Ge5S4Se (Immm)

Ge5S4Se was modelled from Pb5S4Se (Immm; itself made from PbS by substitution) by replacing Pb by Ge.

How was it computed?
Structure relaxed by PBE in the program VASP. Relaxed separately: the machine-learned potential MACE-MPA-0.

Computing times, on virtual CPUs of a shared server
Method | k-points | One run
PBE (VASP) | 8×8×8 | 3.4 min on 4 CPUs
MACE-MPA-0 | n/a | under 1 s on 1 CPU
One run is the wall time to compute the 10-atom cell from scratch, at fixed geometry with those k-points, plus any analysis of its bands, orbitals and charges, which differs between methods.

A machine-learned potential finds that this structure, once disturbed, distorts and gains at least 32 meV per atom. The formation energy's elemental references include the S8 molecule.

Where are the atoms?
The crystal is orthorhombic (Immm). Its primitive cell in POSCAR format:
Ge5S4Se
1.0
-3.8743 0 0
0 5.487 0
1.9372 -2.7435 -9.6892
S Se Ge
4 1 5
Direct
0.7983 0.2983 0.5966
0.2017 0.7017 0.4034
0.6006 0.1006 0.2013
0.3994 0.8994 0.7987
0 0.5 0
0.801 0.801 0.6021
0.199 0.199 0.3979
0.6046 0.6046 0.2091
0 0 0
0.3954 0.3954 0.7909

What does the calculation predict?
Property | Method and value
Formation energy (eV/atom) | PBE gives −0.198, MACE-MPA-0 gives −0.201
Volume per atom (Å³) | PBE gives 20.60, MACE-MPA-0 gives 20.79

Local-orbital LDA in the program CP2K disagrees on the volume per atom, giving 19.03 Å³.

What is known of its stability?
At 0 K, MACE-MPA-0 finds it unstable, with imaginary vibration at the zone centre (down to 94i cm⁻¹).